Relaxed structures: ZrTi2PdSi4

Biaxial strain was applied to ZrTi2PdSi4 in the (010) plane. Positive strain is tensile. Indices refer to the conventional cell of the ordered crystal (Pm). The atoms and the rest of the lattice relaxed, so that the only stress is the imposed one.

ZrTi2PdSi4 (Pm), +0.8% biaxial strain in the (010) plane, relaxed in r2SCAN (VASP):
{"group": "Pm", "cell": {"a": 5.212, "b": 3.674, "c": 6.587, "beta": 94.71}, "sites": [["Pd", "1b", 0.1751, 0.5, 0.152], ["Si", "1a", 0.1057, 0, 0.4248], ["Si", "1a", 0.3737, 0, 0.952], ["Si", "1b", 0.6652, 0.5, 0.0822], ["Si", "1b", 0.8472, 0.5, 0.5444], ["Ti", "1a", 0.5897, 0, 0.3457], ["Ti", "1b", 0.3766, 0.5, 0.6588], ["Zr", "1a", 0.8667, 0, 0.8402]]}

ZrTi2PdSi4 (Pm), +0.8% biaxial strain in the (010) plane, relaxed in PBEsol (VASP):
{"group": "Pm", "cell": {"a": 5.246, "b": 3.672, "c": 6.405, "beta": 97.03}, "sites": [["Pd", "1b", 0.1927, 0.5, 0.1494], ["Si", "1a", 0.085, 0, 0.4053], ["Si", "1a", 0.3852, 0, 0.9474], ["Si", "1b", 0.6909, 0.5, 0.1008], ["Si", "1b", 0.8376, 0.5, 0.546], ["Ti", "1a", 0.5737, 0, 0.3505], ["Ti", "1b", 0.3636, 0.5, 0.6516], ["Zr", "1a", 0.8713, 0, 0.8491]]}

ZrTi2PdSi4 (Pm), +1.6% biaxial strain in the (010) plane, relaxed in r2SCAN (VASP):
{"group": "Pm", "cell": {"a": 5.253, "b": 3.649, "c": 6.639, "beta": 94.71}, "sites": [["Pd", "1b", 0.1769, 0.5, 0.1492], ["Si", "1a", 0.1045, 0, 0.424], ["Si", "1a", 0.3743, 0, 0.9513], ["Si", "1b", 0.6661, 0.5, 0.0837], ["Si", "1b", 0.8464, 0.5, 0.5451], ["Ti", "1a", 0.5886, 0, 0.3464], ["Ti", "1b", 0.3765, 0.5, 0.6588], ["Zr", "1a", 0.8667, 0, 0.8415]]}

ZrTi2PdSi4 (Pm), +1.6% biaxial strain in the (010) plane, relaxed in PBEsol (VASP):
{"group": "Pm", "cell": {"a": 5.288, "b": 3.645, "c": 6.456, "beta": 97.03}, "sites": [["Pd", "1b", 0.1928, 0.5, 0.1486], ["Si", "1a", 0.0843, 0, 0.4048], ["Si", "1a", 0.3857, 0, 0.947], ["Si", "1b", 0.6918, 0.5, 0.102], ["Si", "1b", 0.8374, 0.5, 0.5464], ["Ti", "1a", 0.5731, 0, 0.3505], ["Ti", "1b", 0.3637, 0.5, 0.6507], ["Zr", "1a", 0.8713, 0, 0.85]]}

ZrTi2PdSi4 (Pm), +2.4% biaxial strain in the (010) plane, relaxed in r2SCAN (VASP):
{"group": "Pm", "cell": {"a": 5.295, "b": 3.625, "c": 6.691, "beta": 94.71}, "sites": [["Pd", "1b", 0.1782, 0.5, 0.1458], ["Si", "1a", 0.1036, 0, 0.4238], ["Si", "1a", 0.3749, 0, 0.9507], ["Si", "1b", 0.6668, 0.5, 0.0849], ["Si", "1b", 0.8459, 0.5, 0.5455], ["Ti", "1a", 0.5876, 0, 0.3472], ["Ti", "1b", 0.3765, 0.5, 0.6594], ["Zr", "1a", 0.8665, 0, 0.8427]]}

ZrTi2PdSi4 (Pm), +2.4% biaxial strain in the (010) plane, relaxed in PBEsol (VASP):
{"group": "Pm", "cell": {"a": 5.329, "b": 3.618, "c": 6.507, "beta": 97.03}, "sites": [["Pd", "1b", 0.193, 0.5, 0.1475], ["Si", "1a", 0.0834, 0, 0.4041], ["Si", "1a", 0.3861, 0, 0.9466], ["Si", "1b", 0.6929, 0.5, 0.1035], ["Si", "1b", 0.8372, 0.5, 0.5468], ["Ti", "1a", 0.5725, 0, 0.3505], ["Ti", "1b", 0.3638, 0.5, 0.6499], ["Zr", "1a", 0.8711, 0, 0.8511]]}

ZrTi2PdSi4 (Pm), +2.4% biaxial strain in the (010) plane, other dimensions held, relaxed in r2SCAN (VASP):
{"group": "Pm", "cell": {"a": 5.295, "b": 3.699, "c": 6.691, "beta": 94.71}, "sites": [["Pd", "1b", 0.1796, 0.5, 0.1437], ["Si", "1a", 0.1046, 0, 0.4245], ["Si", "1a", 0.3738, 0, 0.9519], ["Si", "1b", 0.6652, 0.5, 0.0835], ["Si", "1b", 0.8458, 0.5, 0.5462], ["Ti", "1a", 0.59, 0, 0.3467], ["Ti", "1b", 0.3758, 0.5, 0.6613], ["Zr", "1a", 0.8652, 0, 0.8423]]}

ZrTi2PdSi4 (Pm), +2.4% biaxial strain in the (010) plane, other dimensions held, relaxed in PBEsol (VASP):
{"group": "Pm", "cell": {"a": 5.329, "b": 3.699, "c": 6.507, "beta": 97.03}, "sites": [["Pd", "1b", 0.1936, 0.5, 0.1482], ["Si", "1a", 0.0863, 0, 0.4048], ["Si", "1a", 0.3833, 0, 0.9477], ["Si", "1b", 0.6888, 0.5, 0.0999], ["Si", "1b", 0.8381, 0.5, 0.5473], ["Ti", "1a", 0.5759, 0, 0.3498], ["Ti", "1b", 0.3644, 0.5, 0.6516], ["Zr", "1a", 0.8695, 0, 0.8507]]}
